SrLa2RuO6 (R-3)

The starting structure is that of CaLa2FeO6 (R-3), with Fe replaced by Ru and Ca replaced by Sr.

Method
The geometry is from r2SCAN (VASP, 520 eV cutoff) under symmetry constraints. Single-point runs followed with the hybrid HSE06 (VASP). Values from PBEsol (VASP) follow a separate relaxation.

Computing times, on virtual CPUs of a shared Intel Xeon server
Method | k-points | One run
r2SCAN (VASP) | 6×6×6 | not given
r2SCAN (GPAW) | 6×6×6 | 17 min on 8 CPUs
PBEsol (VASP) | 6×6×6 | not given
LAK (VASP) | 6×6×6 | not given
HSE06 (VASP) | 6×6×6 | not given
HSE12 (VASP) | 3×3×3 | not given
PBEsol+DMFT (w2dynamics) | 6×6×6 | not given
One run is the wall time to compute the 10-atom cell from scratch, at fixed geometry with those k-points, plus any analysis of its bands, orbitals and charges, which differs between methods. HSE06 (VASP) takes its exact exchange from every second k-point along each axis. Semilocal runs correct the energies, forces and stresses of HSE12 (VASP) for a coarse k-mesh, and a single run's time leaves them out. DMFT's k-points and times are for primitive cells, which can have fewer atoms, and one run covers its bands and all the iterations of its loop.

The spins were started parallel, and another order may lie lower.

Structure
data_SrLa2RuO6
_symmetry_space_group_name_H-M 'R-3'
_symmetry_Int_Tables_number 148
_cell_length_a 6.121
_cell_length_b 6.121
_cell_length_c 13.681
_cell_angle_alpha 90
_cell_angle_beta 90
_cell_angle_gamma 120
loop_
_atom_site_label
_atom_site_fract_x
_atom_site_fract_y
_atom_site_fract_z
O1 0.2569 0.283 0.0835
Sr1 0 0 0.5
Ru1 0 0 0
La1 0 0 0.2275

Sr has 6 O at 2.44 Å; La has 6 O at 2.39 to 2.58 Å; Ru has 6 O at 2.01 Å.

Properties
Band gap (eV): r2SCAN gives 0.75, HSE06 gives 2.18, PBEsol gives 0.22
Formation energy (eV/atom): r2SCAN gives −2.845, PBEsol gives −2.627
Spin moment per atom (μB): r2SCAN gives 0.20, HSE06 gives 0.20, PBEsol gives 0.20
Volume per atom (Å³): r2SCAN gives 14.80, PBEsol gives 14.50

In r2SCAN the valence edge is mainly Ru d; the conduction edge is mainly Ru d. The hybrid HSE12 in the program VASP disagrees on the band gap, giving 2.77 eV. TASK in the program GPAW has no result, as it didn't converge within the allowed steps. Dynamical mean-field theory (PBEsol+DMFT in w2dynamics; U = 4.8 eV and J = 0.62 eV on Ru d; a static U of 8 eV on O p; no 4f states) describes the paramagnet at 600 K. Such results depend on U and J, and a gap is typically 0.6 eV off. The paramagnet is an insulator, whose states are 69% Ru d just below the gap and 80% just above. It has a gap of about 0.7 eV and unscreened d moments of up to 1.7 μB.

Stability
At 0 K, the machine-learned potential SevenNet-l3i5 finds no imaginary vibration in a supercell of 80 atoms.